Tetragonal K2CsNbO4 from first principles

This crystal was modelled from K2NaNbO4 (I-4) by replacing Na by Cs.

We optimised the atoms and lattice with plane-wave PBEsol in our DFT code, keeping the symmetry. We then ran the hybrid HSE06 (VASP) and the hybrid HISS+SOC (our DFT code) on the result. For comparison we relaxed it with the machine-learned potential MACE-MPA-0.

Computing times, on virtual CPUs of a shared Intel Xeon server
Method | k-points | One run
PBEsol (our DFT code) | 6×6×6 | 2.2 min on 1 CPU
r2SCAN (Quantum ESPRESSO) | 6×6×6 | not given
MVS (VASP) | 6×6×6 | not given
HISS+SOC (our DFT code) | 3×3×3 | 5.1 min on 2 CPUs
HSE06 (VASP) | 3×3×3 | not given
HSE06+BSE (VASP) | 5×5×5 | not given
MACE-MPA-0 | n/a | 1.7 s on 1 CPU
One run is the wall time to compute the 8-atom cell from scratch, at fixed geometry with those k-points, plus any analysis of its bands, orbitals and charges, which differs between methods. The time of a method with +BSE in its name includes its semilocal bands and screening, but not the run whose gap it borrows.

The cell's proportions changed by 24% as it relaxed. HISS is a doubly range-separated hybrid on PBE, with exact exchange only at middle range.

The crystal is tetragonal (I-4). Its primitive cell in POSCAR format:
K2CsNbO4
1.0
-2.8391 2.8391 5.7065
2.8391 -2.8391 5.7065
2.8391 2.8391 -5.7065
O Cs K Nb
4 1 2 1
Direct
0.4474 0.9891 0.1237
0.0109 0.1346 0.4583
0.8654 0.3237 0.8763
0.6763 0.5526 0.5417
0.5 0.5 0
0 0 0
0.25 0.75 0.5
0.75 0.25 0.5

Cs has 4 O at 2.86 Å; K has 4 O at 2.61 to 2.73 Å; Nb has 4 O at 1.86 Å.

Property | Method and value
Band gap (eV) | PBEsol gives 3.45, HSE06 gives 4.93, HISS+SOC gives 5.64
Formation energy (eV/atom) | PBEsol gives −2.184, MACE-MPA-0 gives −2.253
Volume per atom (Å³) | PBEsol gives 23.00, MACE-MPA-0 gives 24.28
Mean static permittivity | PBEsol gives 6.2
Bulk modulus (GPa) | PBEsol gives 32, MACE-MPA-0 gives 29
Harmonic-mean electron mass (m_e) | PBEsol gives 0.576
Long-wavelength refractive index | PBEsol gives 1.65
Shear modulus (GPa) | PBEsol gives 9, MACE-MPA-0 gives 8

In PBEsol the gap is indirect; the valence edge is mainly O p. r2SCAN in our DFT code has no result, as it relaxes the parent to another structure. Excitons were added by the Bethe-Salpeter equation (HSE06+BSE, in VASP), on r2SCAN bands moved rigidly to the gap of HSE06. In tests, such excitons' binding energies lay 10 to 90% above those of published calculations. The ions are held still. In a polar crystal their screening weakens the real binding, at times severalfold if it is well under 1 eV. The equation's k-mesh and limited bands can put its refractive index 5% off, or 10% near the absorption edge. HSE06's gap is often 1 to 3 eV too narrow in a wide-gap crystal, and about 1 eV in a thin film, which puts the excitons too low by as much, and an index up to 15% too high. In HSE06+BSE, the lowest direct exciton's binding energy is 1.14 eV, the lowest bright exciton's energy is 4.14 eV and the mean refractive index at 589 nm is 1.73. The binding energy counts from the smallest direct gap, and that exciton is dark or weak.

At 0 K, PBEsol finds no imaginary vibration at the zone centre.